Relaxed structures: W2MoSi6

In W2MoSi6, one Si atom in 24 (next to 3 Mo, 5 Si and 2 W) was replaced by Ga or Sb. All runs used one cell of 36 atoms, in which the atoms and the lattice relaxed.

Ga substituting for Si (next to 3 Mo, 5 Si and 2 W) in W2MoSi6 (C222), 1 in 24, relaxed in PBEsol (GPAW):
36
Lattice="-4.5901 0 -6.5704 4.6085 0 -6.5832 4.5993 -7.9723 -0.0064" pbc="T T T"
W 3.471 -5.98 -12.055
W 1.167 -1.991 -12.074
Si 4.618 -6.672 -9.863
Si 2.313 -5.279 -9.868
Mo 0.048 -3.96 -9.866
Mo 4.579 -3.96 -9.87
Si 2.313 -2.676 -9.868
Si 0.017 -1.31 -9.869
Mo 2.313 -0.046 -9.868
Si 3.482 -7.329 -7.687
W 1.155 -5.98 -7.682
Si 3.441 -4.63 -7.68
Si 1.184 -3.334 -7.68
W -1.14 -1.992 -7.669
W 3.46 -1.991 -7.663
Si 1.144 -0.653 -7.678
W 5.75 -5.995 -7.646
Si 1.149 -7.314 -5.471
Si 5.735 -7.329 -5.479
W 3.467 -5.995 -5.521
Si 1.168 -4.632 -5.483
Si 5.776 -4.63 -5.487
Si -1.165 -3.334 -5.474
Si 3.436 -3.346 -5.469
W 1.159 -1.992 -5.484
Si -1.125 -0.653 -5.476
Si 3.479 -0.645 -5.484
Si 4.599 -6.672 -3.303
Ga 2.304 -5.292 -3.292
Si 2.304 -2.672 -3.292
Si 0.001 -1.31 -3.284
Mo 2.304 0 -3.292
Si 3.459 -7.314 -1.112
Si 3.44 -4.632 -1.101
Si 1.173 -3.346 -1.114
Si 1.129 -0.645 -1.1

Sb substituting for Si (next to 3 Mo, 5 Si and 2 W) in W2MoSi6 (C222), 1 in 24, relaxed in PBEsol (GPAW):
36
Lattice="-4.5956 0 -6.644 4.6145 0 -6.6572 4.605 -7.9971 -0.0066" pbc="T T T"
W 3.482 -6.003 -12.177
W 1.167 -2 -12.204
Si 4.557 -6.747 -9.961
Si 2.317 -5.275 -9.979
Mo 0.062 -3.962 -9.979
Mo 4.572 -3.962 -9.979
Si 2.317 -2.679 -9.979
Si 0.028 -1.33 -9.975
Mo 2.317 -0.055 -9.979
Si 3.475 -7.366 -7.764
W 1.151 -6.003 -7.782
Si 3.445 -4.65 -7.77
Si 1.194 -3.315 -7.794
W 3.467 -2 -7.754
Si 1.144 -0.662 -7.761
W 5.747 -6.027 -7.711
Si -1.096 -4.616 -7.661
W -1.144 -2.003 -7.746
Si 5.754 -7.366 -5.55
W 3.482 -6.027 -5.603
Si 1.115 -4.616 -5.64
Si 3.451 -3.339 -5.55
W 1.163 -2.003 -5.556
Si 1.144 -7.35 -5.547
Si 5.784 -4.65 -5.544
Si -1.175 -3.315 -5.507
Si -1.125 -0.662 -5.541
Si 3.484 -0.658 -5.546
Si 4.672 -6.747 -3.354
Sb 2.307 -5.295 -3.329
Si 2.307 -2.58 -3.329
Si -0.009 -1.33 -3.326
Mo 2.307 -0.013 -3.329
Si 3.471 -7.35 -1.11
Si 1.164 -3.339 -1.107
Si 1.13 -0.658 -1.111
